Tetragonal Cu2NI from first principles

Cu2NI was derived from Cu2NCl (C2; itself made from CuO by substitution) by replacing Cl by I.

How was it computed?
PBE: plane-wave DFT (GPAW), gave the structure
SevenNet-l3i5: machine-learned potential, relaxed for itself

Computing times, on virtual CPUs of a shared server
Method | k-points | One run
PBE (GPAW) | 11×11×6 | 2.1 min on 2 CPUs
r2SCAN+rVV10 (VASP) | 11×11×6 | not given
SevenNet-l3i5 | n/a | under 1 s on 1 CPU
One run is the wall time to compute the 4-atom cell from scratch, at fixed geometry with those k-points, plus any analysis of its bands, orbitals and charges, which differs between methods.

A machine-learned potential finds that this structure, once disturbed, distorts and gains at least 125 meV per atom. The density of states is a broadened average over interpolated bands, and can be 20% or more from the value at the Fermi level itself. The formation energy's elemental references include the I2 molecule. The Fermi velocity is from interpolated bands, which at times puts it 10 to 20% too low.

What does the calculation predict?
Property | PBE | SevenNet-l3i5
Formation energy (eV/atom) | 0.490 | 0.392
Volume per atom (Å³) | 20.09 | 18.03
Density of states at E_F (states/eV per atom) | 0.72 | n/a
Mean Fermi velocity (10⁵ m/s) | 3.0 | n/a

It has no band gap in PBE, and the states at the Fermi level are mainly Cu d and I p.

What is known of its stability?
At 0 K, SevenNet-l3i5 finds almost no stiffness against one strain. In PBE it is unstable against its elements.

Where are the atoms?
The crystal is tetragonal (P-4m2). Its primitive cell in POSCAR format:
Cu2NI
1.0
2.6022 -2.6027 0.0527
2.6022 2.6027 0.0527
-0.12 0 5.9309
N I Cu
1 1 2
Direct
0.5 0.5 0.5
0.5 0.5 0
0.5 0 0.4358
0 0.5 0.5642